Relaxed structures: TaMo8

Hydrostatic pressure was applied to TaMo8. The atoms and the lattice relaxed at each pressure.

TaMo8 (I4/mmm), at 1.5 GPa, relaxed in r2SCAN (VASP):
{"group": "I4/mmm", "cell": {"a": 9.488, "c": 3.165}, "sites": [["Mo", "8h", 0.169, 0.169, 0.5], ["Mo", "8i", 0, 0.3343, 0], ["Ta", "2a", 0, 0, 0]]}

TaMo8 (I4/mmm), at 1.5 GPa, relaxed in PBEsol (VASP):
{"group": "I4/mmm", "cell": {"a": 9.42, "c": 3.141}, "sites": [["Mo", "8h", 0.1688, 0.1688, 0.5], ["Mo", "8i", 0, 0.3344, 0], ["Ta", "2a", 0, 0, 0]]}

TaMo8 (I4/mmm), at 3 GPa, relaxed in r2SCAN (VASP):
{"group": "I4/mmm", "cell": {"a": 9.471, "c": 3.159}, "sites": [["Mo", "8h", 0.1689, 0.1689, 0.5], ["Mo", "8i", 0, 0.3343, 0], ["Ta", "2a", 0, 0, 0]]}

TaMo8 (I4/mmm), at 3 GPa, relaxed in PBEsol (VASP):
{"group": "I4/mmm", "cell": {"a": 9.403, "c": 3.136}, "sites": [["Mo", "8h", 0.1688, 0.1688, 0.5], ["Mo", "8i", 0, 0.3344, 0], ["Ta", "2a", 0, 0, 0]]}

TaMo8 (I4/mmm), at 4.5 GPa, relaxed in r2SCAN (VASP):
{"group": "I4/mmm", "cell": {"a": 9.455, "c": 3.153}, "sites": [["Mo", "8h", 0.1689, 0.1689, 0.5], ["Mo", "8i", 0, 0.3343, 0], ["Ta", "2a", 0, 0, 0]]}

TaMo8 (I4/mmm), at 4.5 GPa, relaxed in PBEsol (VASP):
{"group": "I4/mmm", "cell": {"a": 9.387, "c": 3.13}, "sites": [["Mo", "8h", 0.1688, 0.1688, 0.5], ["Mo", "8i", 0, 0.3344, 0], ["Ta", "2a", 0, 0, 0]]}

TaMo8 (I4/mmm), at 6 GPa, relaxed in r2SCAN (VASP):
{"group": "I4/mmm", "cell": {"a": 9.438, "c": 3.148}, "sites": [["Mo", "8h", 0.1689, 0.1689, 0.5], ["Mo", "8i", 0, 0.3343, 0], ["Ta", "2a", 0, 0, 0]]}

TaMo8 (I4/mmm), at 6 GPa, relaxed in PBEsol (VASP):
{"group": "I4/mmm", "cell": {"a": 9.371, "c": 3.125}, "sites": [["Mo", "8h", 0.1688, 0.1688, 0.5], ["Mo", "8i", 0, 0.3344, 0], ["Ta", "2a", 0, 0, 0]]}
